Relaxed structures: HfZr7N8

One point defect at a time was put into HfZr7N8: Zr vacancy (site 1 of 4); Zr vacancy (site 4 of 4); H interstitial. The perfect cell has 32 atoms. Its lattice was held, and the atoms relaxed.

A neutral Zr vacancy (site 1 of 4) in HfZr7N8 (C2/m), 32-atom cell, relaxed in r2SCAN:
31
Lattice="0 -6.4817 0 -3.74 3.2408 -5.2799 7.4795 -3.2408 -5.2795" pbc="T T T"
Zr 2.867 -4.89 -7.933
Zr 5.609 -3.241 -7.917
Zr 2.867 -1.592 -7.933
Zr 0.005 0 -7.919
N 3.667 -6.482 -6.55
N 0.949 -4.838 -6.581
N 3.737 -3.241 -6.597
N 0.949 -1.643 -6.581
N -1.901 0 -6.577
Zr 4.708 -8.077 -5.333
Zr 4.708 -4.886 -5.333
Hf 1.907 -3.241 -5.305
Zr -0.969 -4.838 -5.225
Zr -3.659 -3.241 -5.164
Zr -0.969 -1.644 -5.225
Zr 1.827 0 -5.247
N 5.643 -6.482 -3.983
N 2.791 -4.838 -3.981
N 0.099 -3.241 -4.03
N 5.619 -3.241 -3.966
N 2.791 -1.644 -3.981
N -2.85 -1.513 -4.023
N -2.85 1.513 -4.023
N -0.026 0 -3.94
Zr 3.737 -6.482 -2.647
Zr 0.874 -4.843 -2.626
Zr 0.874 -1.639 -2.626
N 1.863 -6.482 -1.314
N -0.89 -4.931 -1.256
N -0.89 -1.551 -1.256
Hf -0.077 -3.241 -0.107

A neutral Zr vacancy (site 1 of 4) in HfZr7N8 (C2/m), 32-atom cell, relaxed in PBE:
31
Lattice="0 -6.4959 0 -3.7481 3.248 -5.2916 7.4965 -3.248 -5.2919" pbc="T T T"
N 1.885 0 -9.266
Zr 2.872 -4.9 -7.95
Zr 5.622 -3.248 -7.935
Zr 2.872 -1.596 -7.95
Zr 0.005 0 -7.937
N 3.682 -6.496 -6.57
N 0.949 -4.852 -6.599
N -1.881 -3.248 -6.608
N 3.75 -3.248 -6.615
N 0.949 -1.644 -6.599
Zr 4.717 -8.096 -5.344
Zr 4.717 -4.896 -5.344
Hf 1.911 -3.248 -5.317
Zr 1.833 0 -5.261
Zr -0.969 -4.849 -5.238
Zr -3.67 -3.248 -5.18
Zr -0.969 -1.647 -5.238
N 5.652 -6.496 -3.991
N 2.8 -4.852 -3.987
N 0.089 -3.248 -4.032
N 2.8 -1.644 -3.987
N -2.853 -1.523 -4.027
N -2.853 1.523 -4.027
N -0.026 0 -3.949
Zr 3.746 -6.496 -2.653
Zr 0.878 -4.854 -2.633
Zr 0.878 -1.642 -2.633
N -0.896 -4.94 -1.265
N 1.846 -3.248 -1.303
N -0.896 -1.556 -1.265
Hf -0.075 -3.248 -0.104
